Relaxed structures from a DFT study of Si on F's site in YOF (R-3m)

They can include metastable forms and reference structures, such as a clean host or a free molecule. Learned potentials proposed many of the starting structures, and made any amorphous part.

A periodic cell (F43O44SiY44, charge +5), relaxed in r2SCAN:
132
Lattice="-1.8981 -1.0959 12.5995 -11.3886 2.1917 -6.2998 3.7962 -10.9587 -6.2998" pbc="T T T"
O -7.574 -8.767 -10.333
O -5.681 -7.679 -8.561
O -7.572 -4.422 -8.516
Y -7.583 -8.769 -8.134
Y -3.774 -8.751 -8.032
Y -5.654 -5.491 -8.018
F -3.751 -6.589 -6.976
F -9.501 -3.233 -7.014
F -1.968 -9.825 -6.912
F -7.583 -6.706 -6.903
F 0.121 -8.832 -5.687
F -9.514 -5.465 -5.573
F -1.83 -5.483 -5.622
F -7.588 -2.155 -5.616
F -9.473 1.068 -5.556
F -3.896 -8.68 -5.46
F -5.635 -5.654 -5.473
Y -3.604 -6.507 -4.657
Y -7.608 -6.227 -4.673
Y -1.813 -9.892 -4.58
Y 1.906 -9.879 -4.557
O -9.008 -8.031 -4.575
Y 0.07 -6.603 -4.576
Y -9.533 -3.202 -4.59
Y -5.668 -3.204 -4.534
Y -7.608 -0.007 -4.497
O -1.82 -7.685 -4.055
O -6.452 -8.121 -3.988
O 1.925 -7.677 -3.997
O -3.777 -4.393 -4.015
O -7.596 -4.218 -4.005
O -9.523 -1.082 -4.001
O -5.728 -1.076 -3.943
Si -7.866 -8.925 -3.784
O -8.781 -9.448 -2.531
O -3.947 -6.708 -2.471
O -7.688 -6.535 -2.361
O -5.698 -9.983 -2.35
O -1.888 -9.863 -2.301
O 1.905 -9.868 -2.318
O 0.003 -6.583 -2.293
O -9.516 -3.275 -2.313
O -5.695 -3.289 -2.261
O -1.926 -3.347 -2.257
O -11.408 -0.005 -2.319
O -7.649 0.009 -2.224
O -3.864 0.009 -2.225
Y -1.907 -7.701 -1.781
Y 1.889 -7.685 -1.75
Y -0.007 -4.406 -1.765
Y -3.854 -4.452 -1.74
Y -7.607 -4.322 -1.706
Y -9.537 -1.102 -1.739
Y -5.762 -1.096 -1.662
Y -5.717 -7.719 -1.637
Y -2.095 -1.216 -1.628
Y -9.46 -7.516 -1.465
F -1.982 -5.566 -0.754
F -0.025 -1.93 -0.817
F -3.837 -8.793 -0.717
F 0.017 -8.771 -0.701
F -5.722 -5.559 -0.733
F -3.826 -2.245 -0.684
F -9.496 -5.421 -0.62
F -7.646 -2.197 -0.644
F -9.597 1.155 -0.59
F -7.524 -8.733 -0.53
F -0.039 -4.289 0.588
F -0.083 -10.933 0.675
F -5.654 -7.673 0.701
F -1.913 -7.714 0.65
F -9.488 -7.645 0.749
F -7.555 -4.414 0.698
F -3.83 -4.414 0.655
F -5.664 -1.147 0.682
F -1.942 -1.124 0.705
F -9.526 -1.145 0.774
Y -0.103 -8.694 1.648
Y -9.196 0.878 1.646
Y -3.806 -8.772 1.745
Y -1.934 -5.483 1.684
Y -11.368 -2.328 1.681
Y -0.037 -2.195 1.735
O -11.459 0.585 1.746
Y -7.55 -8.757 1.803
Y -9.454 -5.493 1.808
Y -5.673 -5.501 1.758
Y -7.534 -2.302 1.779
Y -3.814 -2.227 1.757
O -0.033 -6.556 2.232
O -5.683 -9.87 2.324
O -1.888 -9.847 2.303
O -7.568 -6.585 2.332
O -3.778 -6.593 2.289
O -9.492 -3.333 2.33
O -5.669 -3.33 2.337
O -1.917 -3.317 2.268
O -7.442 -0.113 2.307
O -3.785 -0.017 2.287
O 0.167 -8.826 3.882
O -11.371 -2.044 3.917
O -3.765 -8.784 4.018
O -5.67 -5.505 4.03
O -1.884 -5.499 3.977
O -3.785 -2.2 4.035
O -7.584 -2.256 4.057
Y -3.764 -6.583 4.542
Y 0.006 -6.565 4.51
Y -1.899 -3.345 4.494
Y -3.808 0.008 4.506
Y -1.883 -9.857 4.55
Y -9.466 -3.314 4.601
Y -5.668 -3.323 4.611
Y -7.525 -0.063 4.599
Y -11.247 -0.066 4.83
F 0.229 -11.109 5.48
F -1.864 -1.079 5.528
F -1.803 -7.713 5.567
F -3.787 -4.392 5.646
F -0.006 -4.391 5.612
F -5.684 -1.102 5.638
F -7.564 -4.474 5.711
F -9.446 -1.115 5.679
F 0.014 -6.57 6.994
F -1.907 -3.372 6.985
F -5.672 -3.247 7.049
F -7.592 -0.003 7.016
Y -2.31 -1.333 7.627
Y -3.813 -4.451 8.07
Y -5.803 -1.075 8.086
O -1.878 -5.5 8.594
O -3.858 -2.218 8.719

A periodic cell (F21O22SiY22, charge -5), relaxed in r2SCAN:
66
Lattice="7.5924 -6.5752 0 -7.5924 -2.1917 6.2998 -1.8981 -7.6711 -6.2998" pbc="T T T"
F 0.081 -8.862 -5.708
Y 3.791 -13.187 -4.597
Y -1.732 -9.907 -4.55
Y 1.901 -9.866 -4.472
O -1.923 -7.678 -4.326
O 0.109 -11.132 -4.011
O 3.862 -11.072 -3.964
O 5.698 -9.852 -2.398
O -3.738 -6.735 -2.414
O 0.163 -6.459 -2.354
O -1.929 -10.053 -2.284
O 2.123 -10.012 -2.265
O 0.093 -13.217 -2.221
O 3.815 -6.574 -2.204
Y -1.503 -7.914 -2.117
Y 0.1 -10.947 -1.784
Y 1.901 -7.788 -1.834
Y -3.84 -10.961 -1.682
Y -5.597 -7.713 -1.702
Y 5.66 -7.708 -1.74
Y 3.942 -11.147 -1.642
Y -0.077 -4.403 -1.625
F -5.739 -12.073 -0.714
F -1.819 -12.083 -0.72
F 1.969 -12.103 -0.701
F 0.259 -8.938 -0.684
F -7.576 -8.824 -0.665
F 3.763 -8.821 -0.693
F 1.932 -5.495 -0.635
F -0.063 -2.13 -0.625
F -4.457 -9.206 -0.425
F -1.907 -4.138 -0.188
Si -2.153 -7.247 0.197
F -1.85 -14.219 0.647
F 5.553 -7.652 0.609
F -3.748 -11.257 0.671
F -0.012 -11.027 0.668
F 1.891 -7.67 0.697
F 3.837 -4.395 0.711
F -5.794 -7.563 0.755
F 0.205 -4.365 0.784
F -4.009 -4.356 0.863
Y -1.895 -12.096 1.723
Y -7.485 -8.882 1.719
Y 3.759 -8.793 1.711
Y -0.177 -8.631 1.658
Y -3.746 -8.625 1.771
Y 1.929 -5.567 1.784
Y -5.79 -5.467 1.83
Y -1.915 -5.34 1.859
O -5.521 -9.869 2.209
O -1.928 -9.901 2.306
O 1.768 -9.842 2.315
O -7.634 -6.605 2.338
O 3.803 -6.62 2.299
O 0.059 -6.489 2.441
O -1.9 -3.136 2.357
O -3.975 -6.463 2.547
O -3.894 -2.24 3.918
O -0.075 -8.734 4.042
O -1.908 -5.463 4.127
O -5.84 -5.445 4.132
Y -5.772 -3.257 4.523
Y 0.018 -6.554 4.614
Y -3.853 -6.572 4.656
F -1.896 -7.635 5.624

A periodic cell (F21O22SiY22, charge -5), relaxed in r2SCAN:
66
Lattice="7.5924 -6.5752 0 -7.5924 -2.1917 6.2998 -1.8981 -7.6711 -6.2998" pbc="T T T"
F -0.09 -8.677 -5.746
Y -1.815 -9.821 -4.661
Y 3.896 -13.167 -4.618
Y 2.085 -9.867 -4.558
O 1.67 -7.802 -4.16
O 0.067 -10.878 -4.11
O -1.887 -7.67 -4.053
O 2.003 -14.195 -4.012
O 3.922 -11.104 -4.028
O 4.026 -8.506 -3.343
O 1.956 -10.019 -2.39
O -5.669 -9.847 -2.376
O -1.798 -9.839 -2.379
O 0.134 -13.04 -2.286
O -3.719 -6.577 -2.301
O 5.857 -9.878 -2.202
O -0.038 -6.756 -2.153
O 3.887 -6.383 -2.006
Y 2.066 -7.696 -1.895
Y -3.722 -10.914 -1.789
Y 3.913 -10.868 -1.803
Y -5.626 -7.612 -1.778
Y 0.11 -4.479 -1.784
Y 0.072 -10.882 -1.678
Y -1.921 -7.711 -1.67
F -1.863 -12.043 -0.878
F -3.978 -8.804 -0.812
F -7.545 -8.682 -0.76
F 2.153 -12.045 -0.665
F 3.805 -8.769 -0.672
F -0.011 -2.071 -0.724
F 0.727 -8.962 -0.554
F -1.853 -5.61 -0.633
F 1.909 -5.216 -0.559
F -3.844 -11.398 0.395
F 0.081 -11.421 0.508
F -1.82 -14.171 0.604
F 5.706 -7.672 0.621
F -5.782 -7.633 0.598
F 2.19 -7.378 0.585
F 3.948 -4.351 0.631
F -3.551 -4.288 0.605
F -0.042 -4.282 0.63
Si -1.769 -8.988 0.997
Y -1.995 -11.875 1.736
Y 3.923 -8.782 1.682
Y -1.859 -5.531 1.719
Y 2.058 -5.328 1.737
Y -7.602 -8.691 1.814
Y 0.54 -8.414 1.772
Y -5.79 -5.584 1.78
Y -4.164 -8.626 1.983
O 2.066 -9.923 2.185
O -3.781 -6.377 2.229
O -7.781 -6.558 2.323
O 0.175 -6.308 2.311
O -1.808 -3.248 2.286
O 0.109 -8.681 3.939
O -1.892 -5.457 3.995
O -5.779 -5.31 4.01
Y -1.931 -9.821 4.368
Y -3.909 -6.462 4.499
Y -5.674 -3.224 4.542
Y 0.04 -6.496 4.568
F -1.697 -7.658 5.618
F -3.923 -4.355 5.558

A periodic cell (F21O22SiY22, charge -5), relaxed in r2SCAN:
66
Lattice="7.5924 -6.5752 0 -7.5924 -2.1917 6.2998 -1.8981 -7.6711 -6.2998" pbc="T T T"
F 0.082 -8.887 -5.684
Y 3.83 -13.155 -4.612
Y -1.855 -9.959 -4.643
Y 1.958 -9.868 -4.583
O -1.873 -7.784 -4.431
O 3.764 -11.03 -4.076
O 0.069 -10.98 -3.991
O -1.82 -9.878 -2.384
O 2.01 -9.933 -2.403
O 5.67 -9.735 -2.384
O -3.906 -6.804 -2.427
O 0.199 -6.746 -2.396
O 0.062 -13.151 -2.216
Y -1.836 -7.615 -2.173
O 3.825 -6.597 -2.219
Y 1.987 -7.783 -1.771
Y 4.009 -11.172 -1.745
Y 0.098 -10.958 -1.736
Y -3.77 -10.913 -1.716
Y -5.702 -7.731 -1.721
Y 5.699 -7.676 -1.747
Y -0.226 -4.594 -1.678
F -1.887 -12.007 -0.796
F -5.647 -12.038 -0.699
F 2.009 -12.037 -0.72
F 3.733 -8.887 -0.666
F -7.597 -8.817 -0.674
F 1.895 -5.531 -0.699
F -0.065 -2.154 -0.666
F 0.491 -9.08 -0.581
F -4.381 -9.134 -0.511
F -1.928 -4.158 -0.192
Si -1.968 -7.375 0.277
F -1.821 -14.161 0.598
F 5.535 -7.661 0.605
F -0.034 -11.165 0.668
F -3.689 -11.109 0.718
F 1.931 -7.61 0.727
F -5.81 -7.549 0.694
F 0.199 -4.386 0.748
F 3.774 -4.404 0.674
F -3.949 -4.386 0.953
Y 3.738 -8.778 1.713
Y -7.572 -8.713 1.714
Y -3.737 -8.717 1.733
Y -0.093 -8.658 1.698
Y -1.879 -12.137 1.796
Y -5.748 -5.463 1.839
Y 1.926 -5.496 1.769
Y -1.965 -5.373 1.833
O -5.647 -9.898 2.216
O -1.877 -9.887 2.312
O 1.78 -9.844 2.312
O 3.764 -6.598 2.273
O -7.541 -6.591 2.366
O 0.098 -6.466 2.444
O -1.889 -3.134 2.364
O -3.963 -6.556 2.495
O -3.895 -2.25 3.918
O -0.04 -8.713 4.062
O -5.771 -5.443 4.123
O -1.932 -5.444 4.086
Y -3.881 -6.566 4.615
Y -0.01 -6.532 4.578
Y -5.765 -3.291 4.551
F -1.894 -7.6 5.633

A periodic cell (F43O44SiY44, charge -4, atomic moments summing to 0.6 μB), relaxed in r2SCAN:
132
Lattice="-1.8981 -1.0959 12.5995 -11.3886 2.1917 -6.2998 3.7962 -10.9587 -6.2998" pbc="T T T"
O -7.53 -8.718 -10.698
O -5.637 -7.552 -8.654
O -7.551 -4.297 -8.723
Y -7.293 -9.03 -8.473
Y -3.802 -8.78 -8.103
Y -5.685 -5.443 -8.044
F -1.92 -9.844 -6.961
F -3.75 -6.593 -7.023
F -9.435 -3.315 -6.96
F -7.537 -5.802 -6.768
Si -8.237 -8.814 -6.151
F -7.51 -2.22 -5.66
F -9.374 1.034 -5.693
F -3.81 -8.732 -5.598
F -0.007 -8.736 -5.62
F -1.928 -5.5 -5.567
F -5.477 -5.428 -5.591
F -9.621 -5.494 -5.511
Y -5.902 -9.812 -4.695
Y 1.912 -9.865 -4.573
Y -7.698 -6.672 -4.596
Y -3.803 -6.608 -4.552
Y -9.469 -3.354 -4.566
Y -5.683 -3.329 -4.56
Y -7.592 0.001 -4.565
Y -1.915 -9.872 -4.548
Y 0.017 -6.583 -4.548
O 1.911 -7.59 -4.068
O -9.398 -1.215 -4.125
O -1.875 -7.688 -3.982
O -5.717 -7.648 -4.003
O -7.573 -4.393 -4.001
O -5.658 -1.144 -4.021
O -3.766 -4.396 -3.938
O 1.97 -9.66 -2.424
O -11.26 -0.306 -2.402
O -5.705 -9.865 -2.301
O -1.846 -9.892 -2.263
O -3.784 -6.618 -2.278
O 0.017 -6.592 -2.263
O -9.475 -3.315 -2.289
O -5.681 -3.322 -2.284
O -7.449 -0.051 -2.335
O -7.611 -6.595 -2.231
O -1.872 -3.34 -2.227
O -3.804 0.001 -2.234
Y -5.707 -7.698 -1.768
Y -7.578 -4.421 -1.753
Y -9.373 -1.113 -1.806
Y 0.277 -10.92 -1.718
Y -1.866 -7.726 -1.727
Y 1.977 -7.646 -1.734
Y -3.785 -4.429 -1.706
Y 0.024 -4.42 -1.719
Y -5.652 -1.136 -1.732
Y -1.937 -1.148 -1.654
Y -9.524 -7.662 -1.625
F -9.272 0.998 -0.773
F -7.562 -8.769 -0.667
F -3.776 -8.801 -0.693
F 0.017 -8.801 -0.662
F -5.687 -5.486 -0.693
F -1.901 -5.536 -0.669
F -9.485 -5.423 -0.694
F 0.031 -2.276 -0.657
F -7.561 -2.203 -0.689
F -3.801 -2.247 -0.662
F -1.93 -1.157 0.647
F -0.082 -11.061 0.73
F -1.886 -7.706 0.69
F -9.477 -7.559 0.688
F -5.63 -7.648 0.654
F 0.014 -4.463 0.667
F -3.8 -4.419 0.683
F -7.552 -4.35 0.674
F -9.501 -1.077 0.66
F -5.67 -1.1 0.666
Y -7.502 -8.766 1.676
Y -3.75 -8.764 1.736
Y -9.472 -5.44 1.695
Y -5.67 -5.448 1.74
Y -11.391 -2.181 1.731
Y -7.566 -2.151 1.724
Y 0.064 -2.243 1.685
Y -0.005 -8.807 1.791
Y -1.895 -5.507 1.756
Y -3.709 -2.149 1.844
O -5.589 -9.828 2.235
O -7.548 -6.536 2.239
O -1.896 -3.392 2.237
O -9.477 -3.222 2.242
O -1.9 -9.896 2.326
O -3.79 -6.581 2.309
O -0.024 -6.591 2.34
O -5.647 -3.254 2.304
O -7.576 -0.004 2.285
O -3.835 0.043 2.263
O -11.435 -0.105 2.422
O 1.729 -9.854 2.55
F -1.806 -1.104 3.307
O -3.765 -8.756 4.005
O -5.674 -5.457 4.002
O -1.906 -5.462 4.035
O -11.373 -2.258 4.048
O -7.577 -2.2 3.976
O -0.083 -8.722 4.126
O -3.819 -2.208 4.151
Y -9.457 -3.285 4.544
Y -7.564 0.002 4.526
Y -1.923 -9.86 4.602
Y -3.797 -6.562 4.581
Y -0.022 -6.542 4.589
Y -5.685 -3.27 4.591
Y -1.821 -3.224 4.558
Y -11.353 -0.036 4.602
F -0.034 -10.959 5.643
F -7.577 -4.38 5.593
F -9.423 -1.119 5.577
F -1.951 -7.62 5.668
F -3.803 -4.444 5.654
F -0.029 -4.406 5.679
F -5.777 -1.144 5.658
F -0.002 -6.558 6.978
F -5.686 -3.353 6.984
F -2 -3.269 7.017
F -7.586 -0.003 6.997
Y -5.721 -1.123 8.038
Y -3.809 -4.423 8.064
Y -2.011 -1.173 8.27
O -1.892 -5.487 8.603
O -3.928 -2.286 8.697
O -1.922 -1.146 10.503

A periodic cell (F21O22SiY22, charge -4, atomic moments summing to 0.7 μB), relaxed in r2SCAN:
66
Lattice="7.5924 -6.5752 0 -7.5924 -2.1917 6.2998 -1.8981 -7.6711 -6.2998" pbc="T T T"
F 0.05 -8.838 -5.638
Y 3.742 -13.166 -4.649
Y -1.869 -9.947 -4.626
Y 1.961 -9.875 -4.572
O -1.938 -7.733 -4.344
O 3.811 -11.02 -4.109
O 1.954 -7.712 -4.069
O 0.068 -10.952 -3.977
O 2.033 -9.95 -2.395
O 5.672 -9.794 -2.407
O 0.054 -6.83 -2.429
O -3.935 -6.65 -2.442
O -1.821 -9.918 -2.349
O 0.054 -13.12 -2.19
Y -2.023 -7.715 -2.097
Y 1.938 -7.767 -1.775
Y 3.944 -11.095 -1.692
Y 0.094 -10.951 -1.711
Y -3.799 -10.944 -1.706
Y -5.72 -7.701 -1.723
Y 5.673 -7.708 -1.746
Y -0.246 -4.655 -1.617
F -4.018 -8.911 -0.803
F -5.701 -12.068 -0.667
F 1.981 -12.065 -0.664
F -1.921 -12.03 -0.733
F 3.722 -8.854 -0.672
F -7.605 -8.795 -0.676
F 1.839 -5.59 -0.74
F -0.078 -2.158 -0.635
F 0.597 -9.142 -0.501
F -1.945 -4.113 -0.161
Si -1.759 -7.287 0.314
F 5.516 -7.66 0.618
F -1.851 -14.208 0.657
F -0.034 -11.196 0.702
F -3.747 -10.981 0.676
F -5.726 -7.662 0.688
F 3.732 -4.436 0.675
F 1.949 -7.604 0.783
F 0.214 -4.363 0.763
F -3.997 -4.38 0.927
Y -1.884 -12.09 1.75
Y -7.549 -8.809 1.701
Y -3.677 -8.675 1.68
Y 3.718 -8.784 1.75
Y -0.043 -8.664 1.764
Y 1.891 -5.492 1.81
Y -5.796 -5.505 1.857
Y -2.046 -5.34 1.873
O -1.873 -9.893 2.31
O 3.76 -6.607 2.313
O 1.794 -9.888 2.362
O -7.611 -6.694 2.37
O -1.902 -3.114 2.386
O -3.961 -6.537 2.471
O 0.126 -6.483 2.521
O -3.78 -8.791 4.043
O -3.906 -2.256 3.993
O -0.055 -8.744 4.104
O -5.824 -5.499 4.132
O -1.965 -5.459 4.115
Y -3.906 -6.599 4.612
Y -0.025 -6.547 4.624
Y -5.786 -3.327 4.582
F -1.932 -7.621 5.629

A periodic cell (F21O22SiY22, charge -4, atomic moments summing to 0.6 μB), relaxed in r2SCAN:
66
Lattice="7.5924 -6.5752 0 -7.5924 -2.1917 6.2998 -1.8981 -7.6711 -6.2998" pbc="T T T"
F 0.072 -8.808 -5.721
Y 3.811 -13.184 -4.695
Y -1.775 -9.861 -4.583
Y 1.969 -9.869 -4.64
O -1.843 -7.66 -4.26
O 3.831 -11.044 -4.082
O 1.826 -7.723 -4.071
O 0.141 -10.885 -4.013
O 5.68 -9.848 -2.461
O -3.729 -6.638 -2.469
O 2.016 -9.877 -2.405
O 0.028 -6.531 -2.387
O -1.81 -9.806 -2.271
O 0.18 -13.115 -2.205
O 3.87 -6.764 -2.155
Y -1.769 -7.69 -1.947
Y 3.897 -11.018 -1.789
Y -3.787 -10.943 -1.807
Y 0.062 -10.95 -1.774
Y -5.588 -7.705 -1.767
Y 1.928 -7.684 -1.783
Y 5.751 -7.709 -1.789
Y -0.017 -4.347 -1.729
F -1.951 -12.037 -0.754
F -7.683 -8.81 -0.766
F 0.212 -8.847 -0.758
F 1.904 -5.476 -0.809
F -5.641 -12.042 -0.744
F -0.062 -2.092 -0.659
F 2.119 -11.802 -0.608
F 3.64 -9.049 -0.596
F -4.388 -9.159 -0.529
F -1.931 -4.05 -0.209
F -6.075 -7.431 0.428
F 5.511 -7.562 0.498
Si -2.358 -7.088 0.459
F -1.838 -14.187 0.6
F -0.047 -11.083 0.565
F 1.965 -7.536 0.596
F 3.775 -4.396 0.613
F 0.343 -4.274 0.615
F -3.741 -11.082 0.721
Y -7.527 -8.697 1.645
Y -0.168 -8.599 1.61
Y -1.88 -12.06 1.66
Y 3.718 -8.757 1.686
Y -5.767 -5.485 1.742
F -3.752 -4.498 1.687
Y -3.801 -8.87 1.755
Y 1.988 -5.424 1.795
Y -1.492 -5.103 1.79
O 1.716 -9.764 2.186
O -1.862 -9.918 2.254
O -7.66 -6.56 2.325
O 3.828 -6.552 2.264
O 0.231 -6.547 2.338
O -1.851 -2.88 2.318
O -4.752 -7.13 2.647
O -2.009 -5.454 3.927
O -3.906 -2.197 3.886
O -0.096 -8.682 3.97
O -5.815 -5.319 4.09
Y -3.881 -6.606 4.482
Y 0 -6.476 4.5
Y -5.783 -3.185 4.452
F -1.886 -7.519 5.552

A periodic cell (F21O22SiY22, charge +5), relaxed in HSE06:
66
Lattice="7.5924 -6.5752 0 -7.5924 -2.1917 6.2998 -1.8981 -7.6711 -6.2998" pbc="T T T"
F 0.066 -8.926 -5.643
Y 3.771 -13.156 -4.475
Y 1.866 -9.918 -4.495
Y -1.838 -9.822 -4.519
O -0.015 -11.026 -3.97
O 3.783 -10.978 -3.987
O -1.893 -7.656 -4.003
O 1.79 -7.741 -3.968
O 5.669 -9.707 -2.391
O -0.146 -13.256 -2.35
O 1.857 -9.882 -2.263
O -1.855 -9.808 -2.293
O -3.826 -6.566 -2.252
O 0 -6.519 -2.3
O -5.641 -9.802 -2.217
Y -0.028 -10.991 -1.778
Y 3.75 -10.928 -1.765
Y -1.883 -7.613 -1.805
Y 0.039 -4.344 -1.811
Y -3.723 -10.762 -1.669
Y 1.864 -7.678 -1.745
Y -5.722 -7.62 -1.744
Y 5.623 -7.682 -1.548
Y -1.825 -14.243 -1.398
F 0.094 -1.995 -0.969
F -5.452 -12.145 -0.82
F -1.907 -5.402 -0.777
F -2.043 -12.082 -0.729
F 1.801 -12.075 -0.682
F -7.709 -8.949 -0.691
F -0.045 -8.721 -0.704
F 1.878 -5.516 -0.654
F 3.781 -8.768 -0.646
F -3.68 -8.705 -0.625
F 0 -4.216 0.607
F -0.077 -10.993 0.712
F 5.733 -7.796 0.725
F -5.72 -7.663 0.722
F 1.951 -7.682 0.742
F -3.876 -4.387 0.718
F 3.72 -4.375 0.722
F -1.874 -14.209 0.805
F -3.752 -10.948 0.785
Y -1.907 -5.123 1.429
Y 0.27 -8.933 1.48
Y -4.037 -8.892 1.64
Y -1.943 -12.129 1.744
O -0.496 -6.823 1.668
Y -5.746 -5.497 1.7
Y 1.901 -5.475 1.71
Y -7.611 -8.779 1.783
Y 3.821 -8.708 1.818
O -1.892 -9.096 1.963
O -3.172 -6.897 1.985
O -7.593 -6.538 2.285
O 3.77 -6.549 2.315
O 1.933 -9.913 2.415
O -1.885 -3.253 2.427
Si -1.671 -7.511 2.692
O -0.518 -8.347 3.727
O -1.792 -6.125 3.762
O -5.502 -5.629 3.905
O -3.769 -8.772 3.971
Y -5.445 -3.442 4.628
Y -3.8 -6.704 4.758
F -1.924 -7.726 5.839

A periodic cell (F21O22SiY22, charge +4, net moment 1 μB), relaxed in HSE06:
66
Lattice="7.5924 -6.5752 0 -7.5924 -2.1917 6.2998 -1.8981 -7.6711 -6.2998" pbc="T T T"
F 0.053 -8.929 -5.688
Y -1.859 -9.816 -4.573
Y 3.791 -13.142 -4.502
Y 1.874 -9.912 -4.533
O -0.003 -11.002 -4.006
O 3.789 -10.963 -3.986
O 1.752 -7.759 -3.989
O -1.886 -7.656 -4.021
O -0.098 -13.223 -2.379
O 5.655 -9.716 -2.355
O 1.852 -9.897 -2.277
O -1.871 -9.828 -2.345
O 3.617 -6.699 -2.27
O -3.815 -6.575 -2.27
O -0.027 -6.522 -2.289
O -5.623 -9.805 -2.23
Y -0.024 -10.984 -1.797
Y 3.757 -10.923 -1.761
Y -1.896 -7.631 -1.809
Y 0.034 -4.334 -1.786
Y -3.721 -10.834 -1.728
Y 1.794 -7.712 -1.718
Y -5.699 -7.63 -1.748
Y 5.59 -7.599 -1.664
Y -1.759 -14.181 -1.376
F 0.07 -1.998 -0.977
F -1.922 -5.422 -0.763
F 1.808 -12.095 -0.698
F -1.969 -12.019 -0.682
F -0.1 -8.779 -0.688
F 1.866 -5.476 -0.651
F -7.627 -8.876 -0.648
F 3.761 -8.792 -0.609
F -3.627 -8.722 -0.584
F -0.033 -11.017 0.718
F -5.688 -7.668 0.742
F 5.725 -7.72 0.673
F -3.884 -4.429 0.7
F 3.763 -4.382 0.683
F -0.01 -4.282 0.655
F -1.86 -14.171 0.827
F -3.792 -10.963 0.763
F 1.872 -7.648 0.771
Y 0.221 -8.967 1.528
Y -1.946 -5.167 1.467
O -0.76 -6.999 1.552
Y -4.03 -8.92 1.712
Y -5.714 -5.522 1.718
Y 1.975 -5.432 1.671
Y -1.936 -12.061 1.782
Y -7.61 -8.758 1.787
Y 3.817 -8.696 1.774
O -1.911 -9.339 2.2
O -3.317 -6.864 2.179
O -7.593 -6.53 2.31
O 3.794 -6.541 2.297
O 1.965 -9.924 2.381
O -1.909 -3.213 2.352
Si -1.676 -7.516 2.871
O -0.248 -8.279 3.703
O -1.599 -5.874 3.709
O -5.522 -5.61 3.916
Y -3.75 -6.748 4.624
Y -5.467 -3.421 4.597
F -3.567 -4.49 5.437
F -1.86 -7.653 5.798

A periodic cell (F21O22SiY22, charge +3), relaxed in HSE06:
66
Lattice="7.5924 -6.5752 0 -7.5924 -2.1917 6.2998 -1.8981 -7.6711 -6.2998" pbc="T T T"
F 0.033 -8.804 -5.657
Y -1.849 -9.78 -4.619
Y 3.786 -13.155 -4.521
Y 1.847 -9.9 -4.545
O -0.03 -11.003 -4.01
O 3.754 -10.955 -4.021
O 1.845 -7.758 -3.981
O -1.877 -7.655 -4.029
O -0.14 -13.258 -2.365
O -1.898 -9.869 -2.348
O 1.805 -9.893 -2.256
O -5.638 -9.842 -2.263
O 5.667 -9.817 -2.314
O -3.808 -6.58 -2.302
O 0.003 -6.555 -2.317
O 3.652 -6.6 -2.289
Y -0.067 -11.008 -1.773
Y -3.764 -10.932 -1.777
Y 3.746 -10.921 -1.806
Y -1.898 -7.67 -1.84
Y 0.01 -4.352 -1.843
Y -5.681 -7.665 -1.748
Y 1.826 -7.713 -1.709
Y -1.774 -14.364 -1.454
F -1.892 -5.51 -0.792
F 0.076 -2.212 -0.798
F -5.617 -12.168 -0.736
F -1.957 -12.106 -0.7
F 1.822 -12.148 -0.735
F 3.742 -8.731 -0.667
F -7.487 -8.726 -0.592
F -3.605 -8.711 -0.584
F 1.842 -5.508 -0.631
F -0.213 -8.674 -0.55
F 5.717 -7.623 0.615
F -3.868 -4.374 0.587
F 0.037 -4.302 0.625
F -3.851 -10.986 0.653
F 0.052 -10.989 0.655
F 3.71 -4.425 0.739
F -1.862 -14.251 0.759
F -5.575 -7.673 0.815
F 1.81 -7.663 0.802
Y -1.907 -5 1.327
Y -1.931 -12.069 1.743
Y -3.893 -8.972 1.731
Y 0.113 -8.956 1.739
Y 3.774 -8.662 1.72
Y -5.712 -5.507 1.653
Y 1.874 -5.475 1.735
Y -7.557 -8.769 1.767
O -0.517 -6.72 1.947
O -3.224 -6.748 1.968
O -1.882 -9.876 2.189
O -1.909 -3.118 2.24
O 1.986 -9.949 2.284
O -7.585 -6.54 2.254
O 3.764 -6.542 2.307
Si -1.862 -7.058 2.941
O -1.864 -5.538 3.771
O -5.548 -5.627 3.88
O 0.21 -8.773 4.02
Y -1.884 -9.739 4.492
Y -5.582 -3.372 4.544
Y -3.9 -6.702 4.801
F -1.9 -7.579 5.763

A periodic cell (F21O22SiY22, charge +2, net moment 1 μB), relaxed in HSE06:
66
Lattice="7.5924 -6.5752 0 -7.5924 -2.1917 6.2998 -1.8981 -7.6711 -6.2998" pbc="T T T"
F 0.01 -8.762 -5.647
Y 3.777 -13.162 -4.552
Y 1.859 -9.911 -4.556
Y -1.843 -9.749 -4.611
O -0.019 -10.981 -4.028
O 3.75 -10.986 -4.007
O 1.86 -7.762 -3.996
O -1.88 -7.63 -4.029
O -0.125 -13.213 -2.384
O -1.871 -9.852 -2.351
O 1.83 -9.892 -2.252
O -5.671 -9.813 -2.266
O -3.816 -6.603 -2.309
O 0.011 -6.572 -2.325
O 5.684 -9.953 -2.242
Y -0.056 -10.998 -1.774
Y 3.75 -10.973 -1.774
Y -5.735 -7.65 -1.759
Y -1.893 -7.659 -1.826
Y 5.704 -7.646 -1.794
Y 0.05 -4.394 -1.806
Y -3.769 -10.895 -1.746
Y 1.86 -7.693 -1.731
F 0.061 -2.198 -0.786
F -5.693 -12.102 -0.703
F -1.904 -12.059 -0.67
F 1.867 -12.145 -0.72
F -7.55 -8.711 -0.652
F 3.753 -8.713 -0.676
F 1.877 -5.505 -0.662
F -3.572 -8.721 -0.565
F -0.199 -8.694 -0.56
F -1.893 -5.629 -0.629
F -3.855 -11.023 0.646
F 0.097 -11.02 0.647
F 5.716 -7.608 0.606
F -3.834 -4.325 0.618
F 0.019 -4.283 0.642
F -1.887 -14.274 0.68
F 3.737 -4.404 0.683
F -5.563 -7.708 0.779
F 1.78 -7.668 0.796
Y -1.904 -4.945 1.502
Y -3.836 -9.022 1.711
Y 0.055 -9.013 1.71
Y -7.553 -8.775 1.725
Y 3.743 -8.647 1.723
Y -5.662 -5.526 1.69
Y 1.873 -5.452 1.7
Y -1.909 -12.186 1.751
O -3.366 -6.6 2.121
O -0.426 -6.593 2.109
O -1.879 -10.11 2.258
O 1.972 -9.944 2.288
O -7.548 -6.583 2.26
O 3.748 -6.526 2.283
O -1.911 -3.014 2.257
Si -1.889 -7.306 2.694
O -5.574 -5.59 3.905
O -1.884 -5.34 3.868
O -3.892 -8.799 3.969
O 0.129 -8.781 3.972
Y -5.624 -3.331 4.543
Y -3.759 -6.608 4.659
Y -0.025 -6.607 4.669
F -1.908 -7.606 5.716
